Tetragonal Co4Pd4PtCu4 from first principles

Co4Pd4PtCu4 was modelled from Co4Pt5Ni4 (I4/m) by replacing 80% of the Pt by Pd in an ordered pattern, then replacing Ni by Cu.

Structure relaxed by PBEsol in the program VASP. Relaxed separately: the machine-learned potential PET-OMat-S.

Computing times, on virtual CPUs of a shared Intel Xeon server
Method | k-points | One run
PBEsol (VASP) | 8×8×8 | 4.3 min on 12 CPUs
PET-OMat-S | n/a | under 1 s on 1 CPU
One run is the wall time to compute the 13-atom cell from scratch, at fixed geometry with those k-points, plus any analysis of its bands, orbitals and charges, which differs between methods.

The density of states is a broadened average over interpolated bands, and can be 20% or more from the value at the Fermi level itself. The spins were started parallel, and another order may lie lower.

Tetragonal, I4/m (No. 87), with a = 9.393 Å, c = 3.690 Å
Co 8h (0.169, 0.232, 0)
Cu 8h (0.386, 0.068, 0)
Pt 2a (0, 0, 0)
Pd 8h (0.297, 0.467, 0)

At 0 K, PET-OMat-S finds no imaginary vibration in a supercell of 26 atoms. In PBEsol it is unstable against its elements.

Formation energy (eV/atom): PBEsol gives 0.057, PET-OMat-S gives 0.037
Spin moment per atom (μB): PBEsol gives 0.65
Volume per atom (Å³): PBEsol gives 12.52, PET-OMat-S gives 13.12
Bulk modulus (GPa): PET-OMat-S gives 165
Density of states within 0.4 eV of E_F (states/eV per atom): PBEsol gives 1.01

It has no band gap in PBEsol.